Relaxed structures: Rb2ZnNiCl6

In Rb2ZnNiCl6, one Rb atom in 6 was replaced by K, Cs or Ba. All runs used one cell of 30 atoms, in which the atoms and the lattice relaxed.

Rb2ZnNiCl6 (P-3), spin-polarized, relaxed in r2SCAN (VASP):
{"group": "P-3", "cell": {"a": 7.012, "c": 5.946}, "sites": [["Cl", "6g", 0.1578, 0.8409, 0.2444], ["Ni", "1a", 0, 0, 0], ["Rb", "2d", "1/3", "2/3", 0.7551], ["Zn", "1b", 0, 0, 0.5]]}

Rb2ZnNiCl6 (started in P-3), spin-polarized, relaxed in PBEsol (VASP):
{"group": "P-3m1", "cell": {"a": 6.928, "c": 5.892}, "sites": [["Cl", "6i", 0.1587, 0.3173, 0.7577], ["Ni", "1a", 0, 0, 0], ["Rb", "2d", "1/3", "2/3", 0.2418], ["Zn", "1b", 0, 0, 0.5]]}

K substituting for Rb in Rb2ZnNiCl6 (P-3), 1 in 6, spin-polarized, relaxed in r2SCAN (VASP):
{"group": "R3", "cell": {"a": 12.105, "c": 17.831}, "sites": [["Cl", "9b", 0.0002, 0.4906, 0.0819], ["Cl", "9b", 0.0004, 0.1755, 0.5856], ["Cl", "9b", 0.0008, 0.1737, 0.9185], ["Cl", "9b", 0.0032, 0.4948, 0.7488], ["Cl", "9b", 0.1595, 0.4914, 0.9194], ["Cl", "9b", 0.1611, 0.3364, 0.7482], ["K", "3a", 0, 0, 0.0741], ["Ni", "9b", 0.0007, 0.3318, 0.0004], ["Rb", "3a", 0, 0, 0.4154], ["Rb", "3a", 0, 0, 0.7483], ["Rb", "9b", 0.0002, 0.666, 0.9178], ["Zn", "9b", 0.0015, 0.3345, 0.8337]]}

K substituting for Rb in Rb2ZnNiCl6 (P-3), 1 in 6, spin-polarized, relaxed in PBEsol (VASP):
{"group": "R3", "cell": {"a": 11.965, "c": 17.673}, "sites": [["Cl", "9b", 0.0004, 0.1752, 0.2529], ["Cl", "9b", 0.0007, 0.1737, 0.5859], ["Cl", "9b", 0.003, 0.4947, 0.4146], ["Cl", "9b", 0.1576, 0.3335, 0.0813], ["Cl", "9b", 0.1595, 0.4918, 0.5868], ["Cl", "9b", 0.1612, 0.3362, 0.4141], ["K", "3a", 0, 0, 0.7394], ["Ni", "9b", 0.0003, 0.3321, 0.667], ["Rb", "3a", 0, 0, 0.0811], ["Rb", "3a", 0, 0, 0.414], ["Rb", "9b", 0.0002, 0.6661, 0.5857], ["Zn", "9b", 0.0017, 0.3347, 0.5003]]}

Cs substituting for Rb in Rb2ZnNiCl6 (P-3), 1 in 6, spin-polarized, relaxed in r2SCAN (VASP):
{"group": "R3", "cell": {"a": 12.209, "c": 17.873}, "sites": [["Cl", "9b", 0, 0.4938, 0.7479], ["Cl", "9b", 0.0022, 0.1776, 0.918], ["Cl", "9b", 0.0047, 0.492, 0.0819], ["Cl", "9b", 0.1571, 0.4885, 0.2521], ["Cl", "9b", 0.1587, 0.338, 0.7475], ["Cl", "9b", 0.1596, 0.4925, 0.9184], ["Cs", "3a", 0, 0, 0.7507], ["Ni", "9b", 0.0031, 0.3345, 0.9998], ["Rb", "3a", 0, 0, 0.0813], ["Rb", "3a", 0, 0, 0.4153], ["Rb", "9b", 0.0003, 0.6673, 0.5857], ["Zn", "9b", 0.0015, 0.3365, 0.8329]]}

Cs substituting for Rb in Rb2ZnNiCl6 (P-3), 1 in 6, spin-polarized, relaxed in PBEsol (VASP):
{"group": "R3", "cell": {"a": 12.058, "c": 17.699}, "sites": [["Cl", "9b", 0.0016, 0.1767, 0.252], ["Cl", "9b", 0.0043, 0.4925, 0.4144], ["Cl", "9b", 0.1574, 0.4894, 0.5863], ["Cl", "9b", 0.1588, 0.3375, 0.0803], ["Cl", "9b", 0.1593, 0.4923, 0.2524], ["Cl", "9b", 0.1603, 0.3335, 0.4138], ["Cs", "3a", 0, 0, 0.0838], ["Ni", "9b", 0.0025, 0.3341, 0.3332], ["Rb", "3a", 0, 0, 0.4131], ["Rb", "3a", 0, 0, 0.7468], ["Rb", "9b", 0.0004, 0.6668, 0.5866], ["Zn", "9b", 0.0007, 0.3354, 0.1665]]}

Ba substituting for Rb in Rb2ZnNiCl6 (P-3), 1 in 6, spin-polarized, relaxed in r2SCAN (VASP):
{"group": "R3", "cell": {"a": 12.062, "c": 17.73}, "sites": [["Ba", "3a", 0, 0, 0.0883], ["Cl", "9b", 0.0007, 0.1759, 0.5839], ["Cl", "9b", 0.0022, 0.1708, 0.9197], ["Cl", "9b", 0.008, 0.4998, 0.7474], ["Cl", "9b", 0.155, 0.3348, 0.4152], ["Cl", "9b", 0.1669, 0.0007, 0.2467], ["Cl", "9b", 0.1714, 0.8283, 0.752], ["Ni", "9b", 0.0037, 0.3362, 0.6661], ["Rb", "3a", 0, 0, 0.4149], ["Rb", "3a", 0, 0, 0.7487], ["Rb", "9b", 0.0026, 0.6669, 0.2513], ["Zn", "9b", 0.0031, 0.3349, 0.8338]]}

Ba substituting for Rb in Rb2ZnNiCl6 (P-3), 1 in 6, spin-polarized, relaxed in PBEsol (VASP):
{"group": "R3", "cell": {"a": 11.903, "c": 17.492}, "sites": [["Ba", "3a", 0, 0, 0.0824], ["Cl", "9b", 0.0013, 0.1762, 0.5852], ["Cl", "9b", 0.0026, 0.1693, 0.9209], ["Cl", "9b", 0.0087, 0.5013, 0.7468], ["Cl", "9b", 0.1548, 0.3346, 0.4149], ["Cl", "9b", 0.1665, 0.0012, 0.2479], ["Cl", "9b", 0.1716, 0.827, 0.7513], ["Ni", "9b", 0.0005, 0.3298, 0.9995], ["Rb", "3a", 0, 0, 0.4143], ["Rb", "3a", 0, 0, 0.748], ["Rb", "9b", 0.0029, 0.6678, 0.2511], ["Zn", "9b", 0.0041, 0.3358, 0.8342]]}
